Magnetic moments of NaDyCrO4 (Cmme)

The starting structure is that of NaSmTiO4 (P4/nmm), with Sm replaced by Dy, and Ti replaced by Cr.

VASP relaxed the atoms and the lattice in PBE+U, with PBE PAW potentials (O, Na_pv, Cr_pv, Dy_3), a 520 eV cutoff, Gaussian smearing of 0.05 eV, U = 3.7 eV on Cr d and 6×6×2 k-points along the computed cell's own vectors. r2SCAN was run once at that geometry, with no U, from the same starting spins. Its potential for Cr has the 3p shell in the core. The spins are collinear and spin–orbit coupling is left out, so no moment has an orbital part. An atom's moment is the part within a sphere round it, so the atoms' moments needn't add up to the cell's. In a test, such moments on V to Ni lay typically 0.2 to 0.4 μB from measured ordered moments. In a test, a search of spin orders like the one below ended with antiparallel spins for three in four known antiferromagnets, and with parallel ones for seven in eight ferromagnets.

Computing times, on virtual CPUs of a shared Intel Xeon server
Method | k-points | Work | Runs | Total CPU time
PBE+U (VASP) | 6×6×2 | 1 cell of 14 atoms, relaxed | 18 | 4.5 h
r2SCAN (VASP) | 6×6×2 | 1 cell of 14 atoms, fixed geometry | 1 | 62 min
A total includes any relaxation, mostly from another method's geometry, and further runs for band edges, spin states, other properties or references, whose cells and meshes can differ.

The relaxed crystal lies within 0.1 Å of the higher symmetry P4/nmm. In a test of crystals so near a higher symmetry, about one in twenty had stopped over 1 meV per atom short of its minimum. The 4f electrons of Dy are frozen in the core, as in Dy³⁺, so no computed moment includes theirs. By Hund's rules the free ion has 10 μB, from spin and orbit together, and a crystal's field can lower that. The PBE+U formation energy is against the pure elements, each relaxed by the same method but with no U on Cr. It includes the fitted corrections of Wang et al. (2021) that the Materials Project uses: −0.687 eV for each O and −1.999 eV for each Cr. In a test on known compounds, such values lay typically 0.05 eV per atom from measured enthalpies, and over 0.18 in one case of ten. It doesn't show whether the crystal is stable against other compounds.

Property | Method and value
Net spin moment of the 14-atom cell, without the 4f electrons of Dy | PBE+U gives 4.00 μB, r2SCAN gives 4.01 μB
Formation energy | PBE+U gives −2.696 eV/atom
Volume | PBE+U gives 12.27 Å³ per atom

In PBE+U the state given has parallel spins, and a gap at the computed k-points. Its spins started with sizes of 4 μB on Cr. The crystal was first relaxed from a start with parallel spins, and two other patterns of signs were then tried at that geometry. The first state was taken further. The nearest other had antiparallel spins that cancel, and lay within 1 meV per atom of Cr of it, above or below. So small a difference leaves the true order open. While the symmetry was kept, the lowest of these states had partly filled d levels and no gap. So it was relaxed again with no symmetry, which lets the d orbitals fill otherwise. That lowered it by 24 meV per atom, and gave the structure and values here. The orders weren't compared again. Any distortions of under 0.02 Å were then averaged out. The crystal started in the space group P4/nmm and ended in Cmme. That change may belong to this one state at 0 K, and need not be seen in a sample.

The crystal is orthorhombic (Cmme). Its 14-atom cell in JSON:
{"lattice_angstrom": [[3.7447, -0.0161, 0.0], [-0.0162, 3.7447, 0.0], [0.0, 0.0, 12.2518]], "species": ["O", "O", "O", "O", "O", "O", "O", "O", "Na", "Na", "Cr", "Cr", "Dy", "Dy"], "fractional": [[0.0007, 0.498, 0.9284], [0.5007, 0.998, 0.0697], [0.0007, 0.498, 0.5976], [0.5007, 0.998, 0.4004], [0.0007, 0.998, 0.2266], [0.5007, 0.498, 0.2266], [0.0007, 0.998, 0.7714], [0.5007, 0.498, 0.7714], [0.5007, 0.998, 0.5903], [0.0007, 0.498, 0.4077], [0.5007, 0.998, 0.2583], [0.0007, 0.498, 0.7398], [0.0007, 0.498, 0.1083], [0.5007, 0.998, 0.8897]]}

Spin moments in μB, without the 4f electrons of Dy, in the same order of atoms:
PBE+U: −0.01 −0.01 −0.08 −0.08 −0.01 −0.01 −0.01 −0.01 0.00 0.00 2.07 2.07 0.01 0.01
r2SCAN: −0.01 −0.01 −0.14 −0.14 0.00 0.00 0.00 0.00 0.00 0.00 2.08 2.08 0.02 0.02